Relaxed structures: SrCl2

Biaxial strain was applied to SrCl2 in the (111) plane. Positive strain is tensile. The atoms and the rest of the lattice relaxed, so that the only stress is the imposed one.

SrCl2 (Fm-3m), -2.4% biaxial strain in the (111) plane, relaxed in r2SCAN (VASP):
{"group": "R-3m", "cell": {"a": 4.826, "c": 12.501}, "sites": [["Cl", "6c", 0, 0, 0.2473], ["Sr", "3a", 0, 0, 0]]}

SrCl2 (Fm-3m), -2.4% biaxial strain in the (111) plane, relaxed in PBEsol (VASP):
{"group": "R-3m", "cell": {"a": 4.772, "c": 12.356}, "sites": [["Cl", "6c", 0, 0, 0.247], ["Sr", "3a", 0, 0, 0]]}

SrCl2 (Fm-3m), -1.2% biaxial strain in the (111) plane, relaxed in r2SCAN (VASP):
{"group": "R-3m", "cell": {"a": 4.886, "c": 12.297}, "sites": [["Cl", "6c", 0, 0, 0.2486], ["Sr", "3a", 0, 0, 0]]}

SrCl2 (Fm-3m), -1.2% biaxial strain in the (111) plane, relaxed in PBEsol (VASP):
{"group": "R-3m", "cell": {"a": 4.83, "c": 12.157}, "sites": [["Cl", "6c", 0, 0, 0.2485], ["Sr", "3a", 0, 0, 0]]}

SrCl2 (Fm-3m), +1.2% biaxial strain in the (111) plane, relaxed in r2SCAN (VASP):
{"group": "R-3m", "cell": {"a": 5.004, "c": 11.942}, "sites": [["Cl", "6c", 0, 0, 0.2515], ["Sr", "3a", 0, 0, 0]]}

SrCl2 (Fm-3m), +1.2% biaxial strain in the (111) plane, relaxed in PBEsol (VASP):
{"group": "R-3m", "cell": {"a": 4.948, "c": 11.806}, "sites": [["Cl", "6c", 0, 0, 0.2517], ["Sr", "3a", 0, 0, 0]]}

SrCl2 (Fm-3m), +2.4% biaxial strain in the (111) plane, relaxed in r2SCAN (VASP):
{"group": "R-3m", "cell": {"a": 5.064, "c": 11.779}, "sites": [["Cl", "6c", 0, 0, 0.2532], ["Sr", "3a", 0, 0, 0]]}

SrCl2 (Fm-3m), +2.4% biaxial strain in the (111) plane, relaxed in PBEsol (VASP):
{"group": "R-3m", "cell": {"a": 5.006, "c": 11.646}, "sites": [["Cl", "6c", 0, 0, 0.2534], ["Sr", "3a", 0, 0, 0]]}

SrCl2 (Fm-3m), +2.4% biaxial strain in the (111) plane, other dimensions held, relaxed in r2SCAN (VASP):
{"group": "R-3m", "cell": {"a": 5.064, "c": 12.113}, "sites": [["Cl", "6c", 0, 0, 0.2511], ["Sr", "3a", 0, 0, 0]]}

SrCl2 (Fm-3m), +2.4% biaxial strain in the (111) plane, other dimensions held, relaxed in PBEsol (VASP):
{"group": "R-3m", "cell": {"a": 5.006, "c": 11.976}, "sites": [["Cl", "6c", 0, 0, 0.2513], ["Sr", "3a", 0, 0, 0]]}
